Relaxed structures: YSc2InN4

One point defect at a time was put into YSc2InN4: N vacancy (next to 1 In, 4 Sc and 1 Y); Y vacancy. The perfect cell has 32 atoms. Its lattice was held, and the atoms relaxed.

A neutral N vacancy (next to 1 In, 4 Sc and 1 Y) in YSc2InN4 (I4/mmm), 32-atom cell, spin-polarized, relaxed in r2SCAN (VASP):
{"group": "I4mm", "cell": {"a": 6.609, "c": 18.534}, "sites": [["In", "2a", 0, 0, 0.2387], ["In", "2a", 0, 0, 0.7533], ["In", "4b", 0, 0.5, 0.0007], ["N", "2a", 0, 0, 0.3725], ["N", "2a", 0, 0, 0.6252], ["N", "2a", 0, 0, 0.8768], ["N", "4b", 0, 0.5, 0.1252], ["N", "4b", 0, 0.5, 0.3759], ["N", "8c", 0.2471, 0.2471, 0.7507], ["N", "8c", 0.2492, 0.2492, 0.0036], ["Sc", "8c", 0.2374, 0.2374, 0.6254], ["Sc", "8c", 0.2482, 0.2482, 0.3731], ["Y", "2a", 0, 0, 0.4969], ["Y", "2a", 0, 0, 0.9973], ["Y", "4b", 0, 0.5, 0.2498]]}

A neutral N vacancy (next to 1 In, 4 Sc and 1 Y) in YSc2InN4 (I4/mmm), 32-atom cell, spin-polarized, relaxed in PBEsol (VASP):
{"group": "I4mm", "cell": {"a": 6.563, "c": 18.425}, "sites": [["In", "2a", 0, 0, 0.2377], ["In", "2a", 0, 0, 0.7533], ["In", "4b", 0, 0.5, 0.0006], ["N", "2a", 0, 0, 0.3728], ["N", "2a", 0, 0, 0.6247], ["N", "2a", 0, 0, 0.8775], ["N", "4b", 0, 0.5, 0.1257], ["N", "4b", 0, 0.5, 0.3754], ["N", "8c", 0.2473, 0.2473, 0.7509], ["N", "8c", 0.2492, 0.2492, 0.0042], ["Sc", "8c", 0.2373, 0.2373, 0.6253], ["Sc", "8c", 0.2481, 0.2481, 0.3727], ["Y", "2a", 0, 0, 0.4967], ["Y", "2a", 0, 0, 0.9974], ["Y", "4b", 0, 0.5, 0.2497]]}

A neutral Y vacancy in YSc2InN4 (I4/mmm), 32-atom cell, spin-polarized, relaxed in r2SCAN (VASP):
{"group": "I4/mmm", "cell": {"a": 6.609, "c": 18.534}, "sites": [["In", "4c", 0, 0.5, 0], ["In", "4e", 0, 0, 0.2532], ["N", "4e", 0, 0, 0.1293], ["N", "4e", 0, 0, 0.3751], ["N", "8f", 0.25, 0.25, 0.25], ["N", "8g", 0, 0.5, 0.1233], ["N", "8h", 0.2426, 0.2426, 0.5], ["Sc", "16m", 0.2429, 0.2429, 0.1217], ["Y", "2b", 0, 0, 0.5], ["Y", "4d", 0, 0.5, 0.25]]}

A neutral Y vacancy in YSc2InN4 (I4/mmm), 32-atom cell, spin-polarized, relaxed in PBEsol (VASP) (doubtful):
{"group": "I4/mmm", "cell": {"a": 6.563, "c": 18.425}, "sites": [["In", "4c", 0, 0.5, 0], ["In", "4e", 0, 0, 0.253], ["N", "4e", 0, 0, 0.1288], ["N", "4e", 0, 0, 0.3754], ["N", "8f", 0.25, 0.25, 0.25], ["N", "8g", 0, 0.5, 0.1239], ["N", "8h", 0.2437, 0.2437, 0.5], ["Sc", "16m", 0.2425, 0.2425, 0.1202], ["Y", "2b", 0, 0, 0.5], ["Y", "4d", 0, 0.5, 0.25]]}
